Computed properties of Ta3Se2 (I4/mmm)

Ta3Se2 was built from Nb3Se2 (I4/mmm) by replacing Nb by Ta.

We optimised the atoms and lattice with plane-wave rVV10 in our DFT code, keeping the symmetry. We then ran the hybrid HSE06 (our DFT code) on the result. For comparison we relaxed it with r2SCAN+rVV10 (VASP) and SCAN+rVV10 (VASP).

Computing times, on virtual CPUs of a shared Intel Xeon server
Method | k-points | One run
rVV10 (our DFT code) | 10×10×10 | 52 s on 1 CPU
r2SCAN+rVV10 (VASP) | 10×10×10 | not given
SCAN+rVV10 (VASP) | 10×10×10 | not given
HSE06 (our DFT code) | 8×8×8 | 2.8 min on 6 CPUs
One run is the wall time to compute the 5-atom cell from scratch, at fixed geometry with those k-points, plus any analysis of its bands, orbitals and charges, which differs between methods.

HSE06 tends to make a metal's bands too wide and its moments too large, so a GGA is often nearer to measurement. SCAN+rVV10 is the meta-GGA SCAN with nonlocal correlation for dispersion forces. The density of states is a broadened average over interpolated bands, and can be 20% or more from the value at the Fermi level itself. The geometry comes from the rVV10 functional, which tends to make lattice constants too large, by up to about 3%.

Formation energy (eV/atom): rVV10 gives −0.426, r2SCAN+rVV10 gives −0.575, SCAN+rVV10 gives −0.524
Volume per atom (Å³): rVV10 gives 20.27, r2SCAN+rVV10 gives 19.58, SCAN+rVV10 gives 19.35
Bulk modulus (GPa): rVV10 gives 73
Density of states at E_F (states/eV per atom): rVV10 gives 0.49, HSE06 gives 0.35, r2SCAN+rVV10 gives 0.41, SCAN+rVV10 gives 0.37
Shear modulus (GPa): rVV10 gives 36
Highest phonon at Γ (cm⁻¹): rVV10 gives 216, r2SCAN+rVV10 gives 229

It has no band gap in rVV10, and the states at the Fermi level are mainly Ta d. It has none in HSE06 either.

At 0 K, rVV10 finds no imaginary vibration at the zone centre.

data_Ta3Se2
_symmetry_space_group_name_H-M 'I4/mmm'
_symmetry_Int_Tables_number 139
_cell_length_a 3.423
_cell_length_b 3.423
_cell_length_c 17.297
_cell_angle_alpha 90
_cell_angle_beta 90
_cell_angle_gamma 90
loop_
_atom_site_label
_atom_site_fract_x
_atom_site_fract_y
_atom_site_fract_z
Se1 0 0 0.1652
Ta1 0 0 0
Ta2 0 0 0.4099